Relaxed structures: Mg3Au2Ge4

In Mg3Au2Ge4, a fraction x of the Ge atoms was replaced by In. Every composition used one cell of 9 atoms with 4 of these sites, and the atoms and the lattice relaxed.

Mg3Au2Ge4 (C2/m), relaxed in PBEsol:
{"group": "C2/m", "cell": {"a": 10.912, "b": 4.188, "c": 8.504, "beta": 118.78}, "sites": [["Au", "4i", 0.0991, 0.5, 0.2551], ["Ge", "4i", 0.0044, 0, 0.3501], ["Ge", "4i", 0.2464, 0.5, 0.0928], ["Mg", "2a", 0, 0, 0], ["Mg", "4i", 0.1983, 0.5, 0.6194]]}

Mg3Au2Ge4 (C2/m), relaxed in HSE06:
{"group": "C2/m", "cell": {"a": 11.05, "b": 4.224, "c": 8.372, "beta": 117.5}, "sites": [["Au", "4i", 0.1011, 0.5, 0.2553], ["Ge", "4i", 0.0052, 0, 0.3496], ["Ge", "4i", 0.2479, 0, 0.9036], ["Mg", "2a", 0, 0, 0], ["Mg", "4i", 0.2005, 0.5, 0.6209]]}

Mg3Au2InGe3 (Cm), relaxed in HSE06:
{"group": "Cm", "cell": {"a": 12.167, "b": 3.967, "c": 8.463, "beta": 116.05}, "sites": [["Au", "2a", 0.121, 0.5, 0.2549], ["Au", "2a", 0.3854, 0, 0.751], ["Ge", "2a", 0.2319, 0, 0.8882], ["Ge", "2a", 0.2546, 0.5, 0.0907], ["Ge", "2a", 0.4964, 0.5, 0.6652], ["In", "2a", 0.4944, 0.5, 0.3401], ["Mg", "2a", 0.0119, 0, 0.0011], ["Mg", "2a", 0.205, 0.5, 0.6157], ["Mg", "2a", 0.2995, 0, 0.393]]}

Mg3Au2In2Ge2 (Cm), relaxed in HSE06:
{"group": "Cm", "cell": {"a": 11.855, "b": 4.16, "c": 8.735, "beta": 117.63}, "sites": [["Au", "2a", 0.1037, 0.5, 0.2521], ["Au", "2a", 0.3898, 0, 0.7341], ["Ge", "2a", 0.2493, 0.5, 0.1099], ["Ge", "2a", 0.49, 0.5, 0.6581], ["In", "2a", 0.249, 0, 0.9109], ["In", "2a", 0.4984, 0.5, 0.3517], ["Mg", "2a", 0.0134, 0, 0.9948], ["Mg", "2a", 0.2136, 0.5, 0.6113], ["Mg", "2a", 0.2929, 0, 0.3771]]}

Mg3Au2In3Ge (Cm), relaxed in HSE06:
{"group": "Cm", "cell": {"a": 12.454, "b": 4.053, "c": 9.04, "beta": 120.03}, "sites": [["Au", "2a", 0.1185, 0.5, 0.2673], ["Au", "2a", 0.4068, 0, 0.7597], ["Ge", "2a", 0.2661, 0, 0.8928], ["In", "2a", 0.0152, 0, 0.6705], ["In", "2a", 0.2118, 0.5, 0.0459], ["In", "2a", 0.4902, 0.5, 0.3375], ["Mg", "2a", 0.2198, 0.5, 0.6238], ["Mg", "2a", 0.2949, 0, 0.397], ["Mg", "2a", 0.4767, 0.5, 0.0055]]}

Mg3Au2In4 (C2/m), relaxed in HSE06:
{"group": "C2/m", "cell": {"a": 13.136, "b": 4.348, "c": 8.702, "beta": 124.87}, "sites": [["Au", "4i", 0.095, 0.5, 0.2475], ["In", "4i", 0.0042, 0, 0.6646], ["In", "4i", 0.1864, 0.5, 0.0227], ["Mg", "2a", 0, 0, 0], ["Mg", "4i", 0.2338, 0.5, 0.6277]]}
